Relaxed structures: Ag2ZnSnS3Te

In Ag2ZnSnS3Te, one S atom in 15 (site 2 of 2) was replaced by P, As or Se. All runs used one cell of 40 atoms, in which the atoms and the lattice relaxed.

Ag2ZnSnS3Te (P1), relaxed in r2SCAN+rVV10:
40
Lattice="-4.0504 -7.7816 -6.1874 -4.0551 -7.7813 6.1928 -8.1094 3.8917 6.196" pbc="T T T"
Sn -6.054 -7.782 -2.929
Zn -6.189 -11.672 -2.831
S -6.095 -9.752 -1.479
S -6.096 -5.811 -1.479
Ag -8.104 -13.969 0.008
Ag -8.105 -9.374 0.006
Ag -8.104 -6.188 0.008
Ag -4.052 -5.484 0.003
Ag -4.051 -2.297 0.005
Te -8.244 -11.672 1.625
Te -12.298 -7.78 1.628
Te -4.191 -7.781 1.622
Te -8.245 -3.89 1.625
Te -4.192 0.001 1.622
S -8.065 -7.781 1.974
S -12.119 -3.89 1.977
S -4.012 -3.891 1.971
Sn -10.11 -7.781 3.264
Sn -6.057 -3.891 3.261
Sn -10.11 0.001 3.264
Zn -10.244 -11.672 3.362
Zn -6.191 -7.781 3.359
Zn -10.245 -3.89 3.362
Zn -6.192 0.001 3.359
S -10.151 -9.751 4.714
S -14.205 -9.701 4.717
S -6.098 -9.702 4.711
S -6.098 -5.861 4.712
S -10.152 -5.811 4.714
S -10.152 -1.969 4.715
S -6.099 -1.92 4.711
S -6.099 1.921 4.712
Ag -12.161 -9.374 6.199
Ag -12.16 -6.187 6.201
Ag -8.108 -5.483 6.196
Ag -8.107 -2.297 6.198
Ag -8.108 2.299 6.197
S -12.121 -7.781 8.166
S -8.068 -3.89 8.164
Sn -10.112 -3.89 9.454

P substituting for S (site 2 of 2) in Ag2ZnSnS3Te (P1), 1 in 15, relaxed in r2SCAN:
40
Lattice="-4.0806 -7.8185 -6.2206 -4.0793 -7.812 6.2139 -8.164 3.9134 6.221" pbc="T T T"
Zn -6.263 -11.718 -2.884
Sn -6.075 -7.807 -2.942
S -6.133 -9.791 -1.51
S -6.137 -5.835 -1.49
Ag -8.265 -14.072 -0.017
Ag -8.196 -9.483 -0.039
Ag -8.175 -6.158 0.024
Ag -4.071 -5.512 0.035
Ag -4.074 -2.249 -0.019
Te -8.293 -11.76 1.623
Te -12.374 -7.807 1.624
Te -4.223 -7.825 1.625
Te -4.201 0.032 1.637
Te -8.261 -3.882 1.652
S -8.127 -7.861 1.914
S -4.053 -3.847 1.943
S -12.167 -3.918 1.994
Sn -10.153 -7.81 3.25
Sn -6.07 -3.989 3.348
Sn -10.173 -0.028 3.278
Zn -10.327 -11.727 3.356
Zn -6.266 -7.773 3.375
Zn -10.266 -3.933 3.381
Zn -6.245 0.022 3.357
S -10.22 -9.788 4.698
S -6.137 -9.768 4.686
S -14.322 -9.71 4.733
S -10.183 -5.864 4.732
S -10.22 -1.998 4.737
S -6.146 -1.9 4.685
S -6.155 1.951 4.73
P -6.154 -5.961 4.822
Ag -12.245 -9.432 6.203
Ag -12.227 -6.188 6.194
Ag -8.033 -5.439 6.245
Ag -8.129 -2.292 6.22
Ag -8.204 2.323 6.226
S -12.21 -7.803 8.166
S -8.165 -3.873 8.212
Sn -10.216 -3.873 9.517

P substituting for S (site 2 of 2) in Ag2ZnSnS3Te (P1), 1 in 15, relaxed in PBEsol:
40
Lattice="-4.0691 -7.7658 -6.0916 -4.0609 -7.7565 6.0768 -8.1351 3.8901 6.0842" pbc="T T T"
Sn -6.056 -7.747 -2.885
Zn -6.251 -11.632 -2.83
S -6.113 -9.736 -1.444
S -6.12 -5.776 -1.418
Ag -8.166 -9.448 -0.059
Ag -8.185 -13.973 -0.044
Ag -8.146 -6.105 0.014
Ag -4.066 -5.501 0.03
Ag -4.052 -2.211 -0.031
Te -8.28 -11.693 1.554
Te -4.223 -7.788 1.563
Te -12.35 -7.743 1.553
Te -8.25 -3.849 1.592
Te -4.202 0.04 1.576
S -8.085 -7.815 1.82
S -12.111 -3.89 1.911
S -4.032 -3.82 1.857
Sn -10.118 -7.748 3.166
Sn -10.145 -0.017 3.205
Zn -10.294 -11.642 3.278
Zn -6.251 -7.712 3.291
Sn -6.051 -3.972 3.278
Zn -10.238 -3.896 3.311
Zn -6.224 0.026 3.289
S -10.168 -9.726 4.624
S -6.105 -9.673 4.618
S -6.128 -1.877 4.617
S -14.251 -9.615 4.663
S -10.151 -5.804 4.666
S -10.192 -1.989 4.675
S -6.122 1.929 4.666
P -6.124 -5.934 4.76
Ag -12.177 -9.371 6.049
Ag -12.189 -6.157 6.041
Ag -8.042 -5.409 6.091
Ag -8.112 -2.256 6.068
Ag -8.159 2.308 6.071
S -12.151 -7.753 7.955
S -8.12 -3.836 7.994
Sn -10.176 -3.834 9.309

P substituting for S (site 2 of 2) in Ag2ZnSnS3Te (P1), 1 in 15, relaxed in r2SCAN+rVV10:
40
Lattice="-4.0575 -7.7687 -6.1977 -4.0595 -7.7587 6.1887 -8.1098 3.8825 6.2002" pbc="T T T"
Zn -6.223 -11.642 -2.869
Sn -6.043 -7.757 -2.933
S -6.095 -9.731 -1.497
S -6.1 -5.798 -1.474
Ag -8.219 -14.005 -0.015
Ag -8.149 -9.417 -0.049
Ag -8.127 -6.142 0.022
Ag -4.046 -5.445 0.035
Ag -4.047 -2.25 -0.028
Te -8.258 -11.69 1.601
Te -12.309 -7.761 1.604
Te -4.211 -7.767 1.598
Te -8.217 -3.859 1.629
Te -4.178 0.032 1.615
S -8.079 -7.824 1.902
S -4.027 -3.81 1.941
S -12.08 -3.906 1.997
Sn -10.099 -7.761 3.235
Zn -10.262 -11.653 3.348
Sn -6.043 -3.969 3.332
Sn -10.115 -0.037 3.263
Zn -6.197 0.023 3.345
Zn -6.231 -7.728 3.353
Zn -10.189 -3.916 3.377
S -10.163 -9.728 4.686
S -6.103 -9.702 4.668
S -14.241 -9.645 4.729
S -10.105 -5.831 4.727
S -10.157 -1.994 4.729
S -6.113 -1.887 4.669
S -6.117 1.931 4.722
P -6.122 -5.932 4.804
Ag -12.171 -9.349 6.178
Ag -12.143 -6.165 6.165
Ag -7.97 -5.378 6.241
Ag -8.076 -2.291 6.196
Ag -8.154 2.318 6.203
S -12.134 -7.749 8.138
S -8.119 -3.837 8.194
Sn -10.172 -3.847 9.485

As substituting for S (site 2 of 2) in Ag2ZnSnS3Te (P1), 1 in 15, relaxed in r2SCAN:
40
Lattice="-4.0581 -7.8456 -6.2297 -4.0608 -7.8407 6.2274 -8.1695 3.9497 6.2345" pbc="T T T"
Zn -6.235 -11.739 -2.9
Sn -6.056 -7.825 -2.933
S -6.114 -9.82 -1.512
S -6.12 -5.847 -1.486
Ag -8.182 -9.523 -0.043
Ag -8.155 -6.154 0.035
Ag -4.053 -5.525 0.046
Ag -4.055 -2.245 -0.031
Ag -8.092 -14.12 0.061
Te -8.27 -11.791 1.637
Te -4.189 -7.857 1.608
Te -12.348 -7.816 1.626
Te -8.26 -3.872 1.647
Te -4.197 0.03 1.644
S -8.108 -7.888 1.904
S -4.047 -3.839 1.936
S -12.152 -3.943 2.024
Zn -6.235 -7.859 3.338
Sn -10.127 -7.835 3.252
Sn -6.066 -3.964 3.339
Sn -10.165 -0.024 3.283
Zn -10.296 -11.763 3.38
Zn -10.247 -3.932 3.393
Zn -6.25 0.053 3.36
S -10.189 -9.808 4.708
S -6.103 -9.822 4.684
S -14.288 -9.706 4.726
S -10.164 -5.877 4.73
S -10.216 -1.993 4.746
S -6.149 -1.876 4.682
S -6.154 1.986 4.734
As -6.135 -6.004 4.889
Ag -12.213 -9.449 6.213
Ag -12.208 -6.193 6.197
Ag -8.121 -2.276 6.231
Ag -8.2 2.344 6.238
Ag -8.129 -5.441 6.322
S -12.191 -7.808 8.179
S -8.156 -3.845 8.248
Sn -10.21 -3.863 9.54

As substituting for S (site 2 of 2) in Ag2ZnSnS3Te (P1), 1 in 15, relaxed in PBEsol:
40
Lattice="-4.0543 -7.8005 -6.0979 -4.0476 -7.7898 6.0823 -8.1432 3.9261 6.0917" pbc="T T T"
Sn -6.044 -7.769 -2.872
Zn -6.236 -11.661 -2.848
S -6.1 -9.773 -1.447
S -6.11 -5.787 -1.414
Ag -8.162 -9.505 -0.073
Ag -8.036 -14.046 0.049
Ag -8.135 -6.1 0.022
Ag -4.057 -5.535 0.043
Ag -4.04 -2.206 -0.042
Te -12.337 -7.759 1.546
Te -4.197 -7.838 1.543
Te -8.269 -11.735 1.561
Te -8.253 -3.841 1.586
Te -4.198 0.037 1.583
S -8.083 -7.849 1.793
S -4.026 -3.821 1.841
S -12.102 -3.942 1.938
Sn -10.103 -7.775 3.16
Zn -6.241 -7.805 3.24
Sn -10.144 -0.018 3.204
Zn -10.277 -11.683 3.293
Zn -10.221 -3.899 3.324
Sn -6.046 -3.948 3.264
Zn -6.233 0.059 3.287
S -10.146 -9.752 4.624
S -6.085 -9.732 4.603
S -6.136 -1.853 4.607
S -14.232 -9.615 4.653
S -10.135 -5.822 4.662
S -10.197 -1.988 4.68
S -6.122 1.964 4.665
As -6.103 -5.987 4.814
Ag -12.157 -9.398 6.046
Ag -12.176 -6.179 6.032
Ag -8.11 -2.243 6.071
Ag -8.166 2.329 6.064
Ag -8.12 -5.411 6.17
S -12.141 -7.771 7.953
S -8.12 -3.802 8.021
Sn -10.181 -3.821 9.326

As substituting for S (site 2 of 2) in Ag2ZnSnS3Te (P1), 1 in 15, relaxed in r2SCAN+rVV10:
40
Lattice="-4.0301 -7.7888 -6.205 -4.0383 -7.782 6.2039 -8.1195 3.9206 6.2147" pbc="T T T"
Zn -6.187 -11.653 -2.884
Sn -6.022 -7.766 -2.921
S -6.075 -9.751 -1.496
S -6.08 -5.802 -1.467
Ag -8.135 -9.441 -0.049
Ag -8.105 -6.13 0.035
Ag -4.026 -5.453 0.047
Ag -4.023 -2.245 -0.036
Ag -8.032 -14.045 0.066
Te -8.231 -11.711 1.614
Te -12.279 -7.758 1.607
Te -4.172 -7.794 1.582
Te -8.215 -3.844 1.629
Te -4.177 0.033 1.623
S -8.055 -7.838 1.897
S -4.02 -3.799 1.938
S -12.067 -3.925 2.032
Sn -10.07 -7.777 3.238
Zn -6.193 -7.802 3.32
Sn -6.037 -3.942 3.329
Sn -10.11 -0.029 3.268
Zn -6.204 0.055 3.349
Zn -10.226 -11.679 3.373
Zn -10.17 -3.907 3.393
S -10.125 -9.739 4.699
S -6.064 -9.748 4.666
S -14.197 -9.628 4.724
S -10.092 -5.837 4.727
S -10.156 -1.983 4.741
S -6.119 -1.86 4.668
S -6.118 1.968 4.727
As -6.098 -5.969 4.879
Ag -12.131 -9.355 6.193
Ag -12.13 -6.164 6.172
Ag -8.071 -2.278 6.21
Ag -8.153 2.351 6.214
Ag -8.073 -5.374 6.308
S -12.114 -7.745 8.153
S -8.109 -3.807 8.231
Sn -10.163 -3.83 9.509

Se substituting for S (site 2 of 2) in Ag2ZnSnS3Te (P1), 1 in 15, relaxed in r2SCAN:
40
Lattice="-4.0787 -7.864 -6.2268 -4.0774 -7.8657 6.2308 -8.1695 3.9389 6.23" pbc="T T T"
Zn -6.243 -11.78 -2.871
Sn -6.092 -7.859 -2.937
S -6.149 -9.85 -1.502
S -6.138 -5.872 -1.496
Ag -8.182 -9.533 -0.002
Ag -8.158 -6.196 0.015
Ag -4.085 -5.566 0.013
Ag -4.068 -2.268 -0.007
Ag -8.026 -14.122 0.08
Te -12.376 -7.86 1.641
Te -4.193 -7.871 1.633
Te -8.301 -3.908 1.644
Te -8.284 -11.807 1.66
Te -4.216 0.006 1.657
S -8.136 -7.874 1.942
S -12.21 -3.965 1.997
S -4.042 -3.909 1.952
Sn -10.169 -7.871 3.27
Zn -6.247 -7.936 3.323
Sn -6.086 -3.892 3.266
Sn -10.172 -0.019 3.285
Zn -10.317 -11.8 3.381
Zn -10.322 -3.938 3.38
Zn -6.248 0.029 3.373
S -14.279 -9.78 4.718
S -10.207 -9.849 4.722
S -6.124 -9.835 4.717
S -10.247 -5.889 4.717
S -10.231 -1.999 4.733
S -6.152 -1.912 4.716
S -6.137 1.968 4.727
Se -6.138 -5.947 4.802
Ag -12.221 -9.483 6.232
Ag -12.266 -6.234 6.232
Ag -8.165 -2.288 6.228
Ag -8.164 2.296 6.226
Ag -8.287 -5.533 6.296
S -12.208 -7.856 8.205
S -8.129 -3.899 8.221
Sn -10.176 -3.912 9.52

Se substituting for S (site 2 of 2) in Ag2ZnSnS3Te (P1), 1 in 15, relaxed in PBEsol:
40
Lattice="-4.0717 -7.821 -6.0823 -4.0657 -7.8236 6.0842 -8.1587 3.9225 6.0811" pbc="T T T"
Sn -6.069 -7.816 -2.87
Zn -6.232 -11.719 -2.801
S -6.14 -9.814 -1.427
S -6.13 -5.822 -1.421
Ag -8.177 -9.495 -0.023
Ag -8.148 -6.137 0.008
Ag -4.087 -5.558 0.007
Ag -4.066 -2.237 -0.025
Ag -8.027 -14.026 0.078
Te -8.278 -11.737 1.596
Te -12.365 -7.812 1.578
Te -4.19 -7.836 1.568
Te -8.3 -3.876 1.579
Te -4.217 0.004 1.593
S -8.099 -7.832 1.845
S -12.165 -3.949 1.904
S -4.011 -3.884 1.857
Zn -6.234 -7.893 3.239
Sn -10.139 -7.824 3.191
Sn -6.065 -3.87 3.182
Sn -10.148 -0.015 3.204
Zn -10.296 -11.733 3.305
Zn -10.302 -3.913 3.307
Zn -6.238 0.03 3.296
S -6.108 -9.763 4.644
S -14.262 -9.705 4.648
S -10.229 -5.837 4.649
S -6.149 -1.887 4.644
S -10.188 -9.807 4.652
Se -6.131 -5.93 4.725
S -10.222 -1.999 4.663
S -6.124 1.942 4.657
Ag -12.208 -9.44 6.066
Ag -12.254 -6.185 6.067
Ag -8.163 -2.252 6.067
Ag -8.157 2.266 6.061
Ag -8.272 -5.519 6.151
S -12.163 -7.809 7.966
S -8.093 -3.865 7.986
Sn -10.149 -3.887 9.298

Se substituting for S (site 2 of 2) in Ag2ZnSnS3Te (P1), 1 in 15, relaxed in r2SCAN+rVV10:
40
Lattice="-4.0491 -7.8051 -6.2008 -4.0491 -7.8073 6.206 -8.1176 3.9122 6.2052" pbc="T T T"
Zn -6.188 -11.691 -2.855
Sn -6.058 -7.799 -2.929
S -6.109 -9.778 -1.487
S -6.095 -5.825 -1.482
Ag -8.131 -9.429 -0.004
Ag -8.102 -6.178 0.014
Ag -4.057 -5.495 0.013
Ag -4.039 -2.276 -0.009
Ag -7.965 -14.037 0.08
Te -8.232 -11.715 1.635
Te -12.299 -7.799 1.617
Te -4.168 -7.812 1.609
Te -8.253 -3.88 1.621
Te -4.195 0.008 1.631
S -8.073 -7.814 1.944
S -12.123 -3.934 1.995
S -4.01 -3.878 1.952
Zn -6.191 -7.875 3.315
Sn -10.109 -7.813 3.255
Sn -6.054 -3.864 3.252
Sn -10.113 -0.018 3.269
Zn -10.234 -11.712 3.372
Zn -10.244 -3.908 3.371
Zn -6.197 0.031 3.362
S -10.136 -9.778 4.713
S -6.079 -9.761 4.706
S -14.18 -9.7 4.707
S -10.185 -5.842 4.706
S -10.166 -1.986 4.723
S -6.116 -1.893 4.704
S -6.095 1.952 4.716
Se -6.098 -5.906 4.795
Ag -12.138 -9.388 6.209
Ag -12.191 -6.212 6.207
Ag -8.114 -2.297 6.201
Ag -8.111 2.307 6.198
Ag -8.239 -5.464 6.268
S -12.12 -7.796 8.178
S -8.067 -3.867 8.194
Sn -10.114 -3.88 9.479
